Relaxed structures: PtNiGeSi

Films of PtNiGeSi with (110) faces were cut to different thicknesses. Each has the bulk's composition, and bare surfaces. Indices refer to the conventional cell of the ordered crystal (Pmm2). On the tetragonal axes of the simpler crystal in which Si and Ge aren't told apart, (110) is of the type {110}. The in-plane lattice was held at the bulk's, and all atoms relaxed.

The (110) surface of PtNiGeSi (Pmm2), 4.7 Å film, relaxed in PBEsol (VASP):
8
Lattice="4.7366 0 0 0 4.879 0 0 0 15.3679" pbc="T T F"
Pt 4.7 1.631 6.38
Ge 2.332 0.793 6.468
Si 4.7 4.054 6.58
Ni 2.332 3.28 6.67
Ni 4.7 3.28 8.698
Si 2.331 4.054 8.788
Ge 4.7 0.793 8.899
Pt 2.331 1.631 8.988

The (110) surface of PtNiGeSi (Pmm2), 7.1 Å film, relaxed in PBEsol (VASP):
12
Lattice="4.7366 0 0 0 4.879 0 0 0 17.7357" pbc="T T F"
Ge 2.319 0.777 6.369
Pt 4.688 1.656 6.457
Si 4.688 4.047 6.597
Ni 2.319 3.288 6.719
Ge 4.688 0.77 8.868
Pt 2.319 1.619 8.868
Ni 4.688 3.279 8.868
Si 2.319 4.07 8.868
Ni 2.319 3.288 11.017
Si 4.688 4.047 11.138
Pt 4.688 1.656 11.279
Ge 2.319 0.777 11.366

The (110) surface of PtNiGeSi (Pmm2), 9.5 Å film, relaxed in PBEsol (VASP):
16
Lattice="4.7366 0 0 0 4.879 0 0 0 20.1036" pbc="T T F"
Ge 2.311 0.78 6.368
Pt 4.679 1.638 6.411
Si 4.679 4.013 6.614
Ni 2.311 3.271 6.69
Ge 4.682 0.772 8.782
Si 2.313 4.08 8.816
Pt 2.314 1.658 8.914
Ni 4.682 3.306 8.955
Ni 2.3 3.306 11.149
Pt 4.669 1.658 11.19
Ge 2.301 0.772 11.322
Si 4.67 4.08 11.288
Ni 4.672 3.271 13.414
Si 2.303 4.013 13.489
Ge 4.671 0.78 13.736
Pt 2.303 1.638 13.692
